Computed properties of Au3InSn2 (P4mm)

This crystal was built from Cu3InSn2 (Cmm2; itself made from Cu by substitution) by replacing Cu by Co, then replacing Co by Au.

The geometry is from r2SCAN+rVV10 (VASP, 450 eV cutoff) under symmetry constraints. Values from rev-vdW-DF2 (VASP) follow a separate relaxation.

Computing times, on virtual CPUs of a shared Intel Xeon server
Method | k-points | One run
r2SCAN+rVV10 (VASP) | 11×11×3 | 3.4 min on 8 CPUs
rev-vdW-DF2 (VASP) | 11×11×3 | 74 s on 4 CPUs
r2SCAN+rVV10 (VASP, second run) | 11×11×3 | 6.7 min on 2 CPUs
SCAN+rVV10 (VASP) | 11×11×3 | 7 min on 2 CPUs
One run is the wall time to compute the 6-atom cell from scratch, at fixed geometry with those k-points, plus any analysis of its bands, orbitals and charges, which differs between methods.

The density of states is a broadened average over interpolated bands, and can be 20% or more from the value at the Fermi level itself.

The crystal is tetragonal (P4mm). Its primitive cell in JSON:
{"lattice_angstrom": [[2.4576, -2.4576, 0.0], [2.4576, 2.4576, 0.0], [0.0, 0.0, 10.7823]], "species": ["Au", "Au", "Au", "In", "Sn", "Sn"], "fractional": [[0.5, 0.5, 0.1938], [0.5, 0.5, 0.4924], [0.0, 0.0, 0.6402], [0.0, 0.0, 0.3506], [0.0, 0.0, 0.0417], [0.5, 0.5, 0.7813]]}

Property | Method and value
Formation energy (eV/atom) | r2SCAN+rVV10 gives −0.035, rev-vdW-DF2 gives −0.084
Volume per atom (Å³) | r2SCAN+rVV10 gives 21.71, rev-vdW-DF2 gives 22.03
Density of states at E_F (states/eV per atom) | r2SCAN+rVV10 gives 0.44, rev-vdW-DF2 gives 0.43

It has no band gap in r2SCAN+rVV10.